Orthorhombic Y3GeC from first principles

The starting structure is a calculated one from the Alexandria database (agm002258655).

Method
The geometry is from r2SCAN (our DFT code, 500 eV cutoff) under symmetry constraints. Single-point runs followed with the hybrid HSE06 (our DFT code). Values from PBEsol (our DFT code) and the machine-learned potential PET-MAD-S 1.6 follow a separate relaxation.

Computing times, on virtual CPUs of a shared AMD EPYC server
Method | k-points | One run
r2SCAN (our DFT code) | 9×9×3 | 76 s on 1 CPU
r2SCAN (VASP) | 9×9×3 | not given
PBEsol (our DFT code) | 9×9×3 | 44 s on 1 CPU
mBEEF (VASP) | 9×9×3 | not given
r2SCAN+SOC (our DFT code) | 9×9×3 | 71 s on 2 CPUs
HSE06 (our DFT code) | 9×9×3 | 48 s on 8 CPUs
PET-MAD-S 1.6 | n/a | under 1 s on 1 CPU
One run is the wall time to compute the 10-atom cell from scratch, at fixed geometry with those k-points, plus any analysis of its bands, orbitals and charges, which differs between methods.

The formation energy's elemental references include diamond-cubic C. HSE06 tends to make a metal's bands too wide and its moments too large, so a GGA is often nearer to measurement. The density of states is a broadened average over interpolated bands, and can be 20% or more from the value at the Fermi level itself.

Structure
data_Y3GeC
_symmetry_space_group_name_H-M 'Cmcm'
_symmetry_Int_Tables_number 63
_cell_length_a 3.757
_cell_length_b 12.442
_cell_length_c 9.523
_cell_angle_alpha 90
_cell_angle_beta 90
_cell_angle_gamma 90
loop_
_atom_site_label
_atom_site_fract_x
_atom_site_fract_y
_atom_site_fract_z
C1 0 0 0
Ge1 0 0.25 0.25
Y1 0 0.0597 0.75
Y2 0 0.6271 0.0528

Stability
At 0 K, PBEsol finds no imaginary vibration at the zone centre.

Properties
Property | r2SCAN | HSE06 | PBEsol | PET-MAD-S 1.6
Formation energy (eV/atom) | −0.715 | n/a | −0.615 | −0.699
Volume per atom (Å³) | 22.26 | n/a | 21.42 | 22.34
Bulk modulus (GPa) | n/a | n/a | 81 | 70
Density of states within 0.4 eV of E_F (states/eV per atom) | 0.66 | 0.54 | 0.76 | n/a
Shear modulus (GPa) | n/a | n/a | 49 | 42
Debye temperature from elasticity (K) | n/a | n/a | 356 | 333

It has no band gap in r2SCAN, and the states at the Fermi level are mainly Y d. It has none in HSE06 either.